Relaxed structures: Al7PAs2Sb4

In Al7PAs2Sb4, every As atom was replaced by N or Bi. Each began in the structure of Al7PAs2Sb4, and the atoms and the lattice relaxed within its symmetry.

Al7PN2Sb4 (R3m), unstable to distortion according to a learned potential, relaxed in PBEsol (VASP):
{"group": "R3m", "cell": {"a": 3.923, "c": 69.142}, "sites": [["Al", "3a", 0, 0, 0.1474], ["Al", "3a", 0, 0, 0.2687], ["Al", "3a", 0, 0, 0.4358], ["Al", "3a", 0, 0, 0.5688], ["Al", "3a", 0, 0, 0.7136], ["Al", "3a", 0, 0, 0.8697], ["Al", "3a", 0, 0, 0.9916], ["N", "3a", 0, 0, 0.2418], ["N", "3a", 0, 0, 0.542], ["P", "3a", 0, 0, 0.1131], ["Sb", "3a", 0, 0, 0.3973], ["Sb", "3a", 0, 0, 0.6755], ["Sb", "3a", 0, 0, 0.8311], ["Sb", "3a", 0, 0, 0.9537]]}

Al7PBi2Sb4 (R3m), relaxed in PBEsol (VASP):
{"group": "R3m", "cell": {"a": 4.328, "c": 74.263}, "sites": [["Al", "3a", 0, 0, 0.0021], ["Al", "3a", 0, 0, 0.1382], ["Al", "3a", 0, 0, 0.2873], ["Al", "3a", 0, 0, 0.4317], ["Al", "3a", 0, 0, 0.5702], ["Al", "3a", 0, 0, 0.7169], ["Al", "3a", 0, 0, 0.8531], ["Bi", "3a", 0, 0, 0.2504], ["Bi", "3a", 0, 0, 0.5334], ["P", "3a", 0, 0, 0.1063], ["Sb", "3a", 0, 0, 0.3957], ["Sb", "3a", 0, 0, 0.681], ["Sb", "3a", 0, 0, 0.8173], ["Sb", "3a", 0, 0, 0.9661]]}
